Crystal record: GdCo4Ni (Cmmm)

GdCo4Ni was derived from GdNi5 (P6/mmm) by replacing 80% of the Ni by Co in an ordered pattern.

Structure relaxed by PBEsol in a DFT program. Relaxed separately: the machine-learned potential MACE-MPA-0.

Computing times, on virtual CPUs of a shared Intel Xeon (Granite Rapids) server
Method | k-points | One run
PBEsol | 9×9×10 | 1.8 min on 6 CPUs
MACE-MPA-0 | n/a | under 1 s on 1 CPU
One run is the wall time to compute the 6-atom cell from scratch, at fixed geometry with those k-points, plus any analysis of its bands, orbitals and charges, which differs between methods.

PBEsol: Without U the 4f levels lie too near the Fermi level. The density of states is a broadened average over interpolated bands, and can be 20% or more from the value at the Fermi level itself. The spins were started parallel, and another order may lie lower.

Orthorhombic, Cmmm (No. 65), with a = 4.741 Å, b = 8.616 Å, c = 3.895 Å
Co 4f (1/4, 1/4, 1/2), 4i (0, 0.322, 0)
Ni 2c (0, 1/2, 1/2)
Gd 2a (0, 0, 0)

Property | PBEsol | MACE-MPA-0
Formation energy (eV/atom) | −0.104 | −0.122
Spin moment per atom (μB) | 2.14 | n/a
Volume per atom (Å³) | 13.26 | 13.91
Bulk modulus (GPa) | n/a | 155
Density of states within 0.4 eV of E_F (states/eV per atom) | 1.36 | n/a

It has no band gap in PBEsol, and the states at the Fermi level are mainly Co d.

The measured lattice constant c is 3.9794 Å (Tedstone et al., 2019; on samples of about this composition whose sites are disordered), while PBEsol gives 3.895 Å for the parent's cell size.

At 0 K, MACE-MPA-0 finds no imaginary vibration in a supercell of 48 atoms. Its PBEsol energy of mixing from GdNi5 and GdCo5 in the P6/mmm structure is +5 meV/atom.